NaAg3ZrSe2S2 (Cmm2)

This crystal was built from NaAg3ZrSe4 (P-43m) by replacing 50% of the Se by S in an ordered pattern.

How was it computed?
We optimised the atoms and lattice with plane-wave HSE06 in our DFT code, keeping the symmetry. For comparison we relaxed it with r2SCAN (our DFT code) and the machine-learned potential MACE-MPA-0.

Computing times, on virtual CPUs of a shared AMD EPYC server
Method | k-points | One run
HSE06 (our DFT code) | 4×4×4 | 1.8 min on 2 CPUs
r2SCAN (our DFT code) | 4×4×4 | 65 s on 1 CPU
r2SCAN+rVV10 (our DFT code) | 4×4×4 | 46 s on 1 CPU
Hartree-Fock (our DFT code) | 3×3×3 | 2.3 min on 2 CPUs
MACE-MPA-0 | n/a | under 1 s on 1 CPU
One run is the wall time to compute the 9-atom cell from scratch, at fixed geometry with those k-points, plus any analysis of its bands, orbitals and charges, which differs between methods. Semilocal runs correct the energies, forces and stresses of Hartree-Fock (our DFT code) for a coarse k-mesh, and a single run's time leaves them out.

The formation energy's elemental references include the S8 molecule.

Where are the atoms?
data_NaAg3ZrSe2S2
_symmetry_space_group_name_H-M 'Cmm2'
_symmetry_Int_Tables_number 35
_cell_length_a 8.753
_cell_length_b 8.908
_cell_length_c 6.246
_cell_angle_alpha 90
_cell_angle_beta 90
_cell_angle_gamma 90
loop_
_atom_site_label
_atom_site_fract_x
_atom_site_fract_y
_atom_site_fract_z
Na1 0 0 0.0408
S1 0 0.2791 0.2687
Se1 0.2604 0 0.7282
Zr1 0 0.5 0.4943
Ag1 0 0.5 0.9958
Ag2 0.25 0.25 0.4876

What is known of its stability?
At 0 K, PBEsol in our DFT code finds no imaginary vibration at the zone centre, though Hartree-Fock in our DFT code finds it unstable, with imaginary vibration at the zone centre (down to 44i cm⁻¹).

What does the calculation predict?
Band gap (eV): HSE06 gives 2.17, r2SCAN gives 1.62
Formation energy (eV/atom): HSE06 gives −0.881, r2SCAN gives −0.869, MACE-MPA-0 gives −0.727
Volume per atom (Å³): HSE06 gives 27.05, r2SCAN gives 26.54, MACE-MPA-0 gives 27.24
Bulk modulus (GPa): HSE06 gives 30, r2SCAN gives 33, MACE-MPA-0 gives 31

In HSE06 the gap is indirect. Hartree-Fock typically makes a semiconductor's gap 5.9 eV too wide. Hartree-Fock in our DFT code disagrees on the band gap, giving 7.70 eV. Local-orbital BLYP in the program SIESTA disagrees on the volume per atom, giving 29.59 Å³.